Relaxed structures: RbNa2Bi

In RbNa2Bi, every Rb atom was replaced by K, Cs or Tl. Each began in the structure of RbNa2Bi, and the atoms and the lattice relaxed within its symmetry.

RbNa2Bi (Pmmn), relaxed in PBEsol (VASP):
{"group": "Pmmn", "origin": 2, "cell": {"a": 5.466, "b": 7.24, "c": 7.552}, "sites": [["Bi", "2b", 0.25, 0.75, 0.7201], ["Na", "4e", 0.25, 0.0256, 0.3845], ["Rb", "2a", 0.25, 0.25, 0.9184]]}

RbNa2Bi (Pmmn), relaxed in SG4 (VASP):
{"group": "Pmmn", "origin": 2, "cell": {"a": 5.493, "b": 7.327, "c": 7.477}, "sites": [["Bi", "2b", 0.25, 0.75, 0.7207], ["Na", "4e", 0.25, 0.026, 0.3823], ["Rb", "2a", 0.25, 0.25, 0.9122]]}

RbNa2Bi (Pmmn), relaxed in vdW-DF-cx (SIESTA) (doubtful: it relaxed to a cell whose proportions differ from the given one's by over 8%):
{"group": "Pmmn", "origin": 2, "cell": {"a": 5.547, "b": 7.498, "c": 7.239}, "sites": [["Bi", "2b", 0.25, 0.75, 0.722], ["Na", "4e", 0.25, 0.026, 0.3751], ["Rb", "2a", 0.25, 0.25, 0.9013]]}

KNa2Bi (Pmmn), relaxed in r2SCAN (VASP):
{"group": "Pmmn", "origin": 2, "cell": {"a": 5.477, "b": 7.187, "c": 7.159}, "sites": [["Bi", "2b", 0.25, 0.75, 0.7307], ["K", "2a", 0.25, 0.25, 0.9117], ["Na", "4e", 0.25, 0.0227, 0.372]]}

CsNa2Bi (Pmmn), relaxed in PBEsol (VASP):
{"group": "Pmmn", "origin": 2, "cell": {"a": 5.475, "b": 7.539, "c": 7.706}, "sites": [["Bi", "2b", 0.25, 0.75, 0.7047], ["Cs", "2a", 0.25, 0.25, 0.9134], ["Na", "4e", 0.25, 0.0335, 0.3921]]}

CsNa2Bi (Pmmn), relaxed in r2SCAN (VASP):
{"group": "Pmmn", "origin": 2, "cell": {"a": 5.495, "b": 7.691, "c": 7.767}, "sites": [["Bi", "2b", 0.25, 0.75, 0.6958], ["Cs", "2a", 0.25, 0.25, 0.9127], ["Na", "4e", 0.25, 0.0383, 0.3963]]}

TlNa2Bi (Pmmn), relaxed in SG4 (VASP):
{"group": "Pmmn", "origin": 2, "cell": {"a": 5.328, "b": 7.54, "c": 5.485}, "sites": [["Bi", "2b", 0.25, 0.75, 0.7912], ["Na", "4e", 0.25, 0.5023, 0.2941], ["Tl", "2a", 0.25, 0.25, 0.8121]]}

TlNa2Bi (Pmmn), relaxed in r2SCAN (VASP):
{"group": "Pmmn", "origin": 2, "cell": {"a": 5.343, "b": 7.613, "c": 5.523}, "sites": [["Bi", "2b", 0.25, 0.75, 0.7881], ["Na", "4e", 0.25, 0.5031, 0.2915], ["Tl", "2a", 0.25, 0.25, 0.8145]]}

TlNa2Bi (Pmmn), relaxed in vdW-DF-cx (SIESTA):
{"group": "Pmmn", "origin": 2, "cell": {"a": 5.401, "b": 7.676, "c": 5.502}, "sites": [["Bi", "2b", 0.25, 0.75, 0.7814], ["Na", "4e", 0.25, 0.5013, 0.2853], ["Tl", "2a", 0.25, 0.25, 0.8007]]}

CsNa2Bi (Pmmn), held on the lattice of RbNa2Bi, relaxed in PBEsol (VASP):
{"group": "Pmmn", "origin": 2, "cell": {"a": 5.464, "b": 7.227, "c": 7.589}, "sites": [["Bi", "2b", 0.25, 0.75, 0.711], ["Cs", "2a", 0.25, 0.25, 0.915], ["Na", "4e", 0.25, 0.0285, 0.3893]]}

CsNa2Bi (Pmmn), held on the lattice of RbNa2Bi, relaxed in r2SCAN (VASP):
{"group": "Pmmn", "origin": 2, "cell": {"a": 5.482, "b": 7.364, "c": 7.607}, "sites": [["Bi", "2b", 0.25, 0.75, 0.702], ["Cs", "2a", 0.25, 0.25, 0.9109], ["Na", "4e", 0.25, 0.0335, 0.389]]}
